Relaxed structures: LiNbO2

In LiNbO2, one Li atom in 8 was replaced by P or Pt. All runs used one cell of 32 atoms, in which the atoms and the lattice relaxed.

LiNbO2 (P63/mmc), relaxed in BEEF-vdW (VASP):
{"group": "P6_3/mmc", "cell": {"a": 2.923, "c": 10.519}, "sites": [["Li", "2a", 0, 0, 0], ["Nb", "2c", "1/3", "2/3", 0.25], ["O", "4f", "1/3", "2/3", 0.6228]]}

Pt substituting for Li in LiNbO2 (P63/mmc), 1 in 8, relaxed in r2SCAN (our DFT code):
32
Lattice="5.8591 0.0074 -0.3862 -2.9231 5.078 0.3862 -0.7138 0.4123 11.5926" pbc="T T T"
Li 3.908 1.159 -0.202
Li 0.976 1.723 0.013
Pt 2.28 3.979 0.013
Li -0.977 3.98 0.227
O 3.856 1.363 1.703
O 0.94 1.362 1.894
O 2.404 3.906 1.962
O -0.53 3.913 2.089
Nb 2.483 2.154 3.097
Nb -0.449 2.163 3.27
Nb 1.009 4.71 3.292
Nb -1.899 4.708 3.483
O 4.033 1.272 4.268
O 1.1 1.269 4.461
O 2.57 3.81 4.463
O -0.361 3.805 4.655
Li 2.652 0.373 5.626
Li -0.28 0.369 5.809
Li 1.189 2.914 5.809
Li -1.742 2.91 5.992
O 2.736 2.017 6.963
O -0.191 2.014 7.157
O 1.275 4.558 7.155
O -1.654 4.556 7.349
Nb 4.287 1.136 8.135
Nb 1.358 1.12 8.348
Nb 2.835 3.656 8.326
Nb -0.116 3.654 8.521
O 2.913 1.924 9.529
O -0.03 1.922 9.724
O 1.441 4.462 9.656
O -1.487 4.448 9.915

Pt substituting for Li in LiNbO2 (P63/mmc), 1 in 8, relaxed in PBEsol (our DFT code):
32
Lattice="5.8361 0.0072 -0.3829 -2.9118 5.0578 0.3827 -0.708 0.4082 11.5425" pbc="T T T"
Li 3.884 1.156 -0.2
Li 0.965 1.709 0.012
Pt 2.27 3.963 0.012
Li -0.97 3.959 0.225
O 3.843 1.358 1.7
O 0.938 1.354 1.89
O 2.398 3.889 1.949
O -0.524 3.895 2.083
Nb 2.475 2.144 3.084
Nb -0.445 2.153 3.258
Nb 1.008 4.69 3.278
Nb -1.889 4.688 3.467
O 4.02 1.266 4.249
O 1.097 1.263 4.44
O 2.562 3.794 4.44
O -0.357 3.788 4.632
Li 2.643 0.371 5.602
Li -0.277 0.367 5.784
Li 1.186 2.901 5.784
Li -1.733 2.897 5.965
O 2.726 2.008 6.935
O -0.187 2.005 7.127
O 1.272 4.539 7.128
O -1.646 4.538 7.318
Nb 4.272 1.131 8.1
Nb 1.354 1.115 8.31
Nb 2.825 3.641 8.29
Nb -0.114 3.638 8.483
O 2.902 1.917 9.485
O 1.436 4.444 9.618
O -0.029 1.913 9.677
O -1.478 4.431 9.868

Pt substituting for Li in LiNbO2 (P63/mmc), 1 in 8, relaxed in HSE06 (our DFT code):
32
Lattice="5.8351 0.007 -0.3825 -2.9114 5.0572 0.3828 -0.7062 0.4084 11.5548" pbc="T T T"
Li 3.882 1.159 -0.199
Li 0.968 1.706 0.013
Pt 2.27 3.961 0.013
Li -0.966 3.956 0.225
O 3.845 1.357 1.704
O 0.939 1.356 1.894
O 2.399 3.888 1.96
O -0.525 3.894 2.087
Nb 2.475 2.143 3.085
Nb -0.444 2.153 3.256
Nb 1.008 4.69 3.279
Nb -1.888 4.688 3.468
O 4.019 1.266 4.244
O 1.098 1.263 4.435
O 2.562 3.793 4.44
O -0.358 3.788 4.627
Li 2.644 0.37 5.61
Li -0.278 0.365 5.79
Li 1.188 2.903 5.79
Li -1.733 2.898 5.97
O 2.727 2.007 6.953
O -0.187 2.005 7.145
O 1.272 4.538 7.141
O -1.645 4.537 7.336
Nb 4.272 1.131 8.112
Nb 1.354 1.115 8.324
Nb 2.825 3.641 8.301
Nb -0.114 3.638 8.495
O 2.903 1.915 9.494
O 1.435 4.444 9.621
O -0.028 1.915 9.686
O -1.48 4.431 9.876
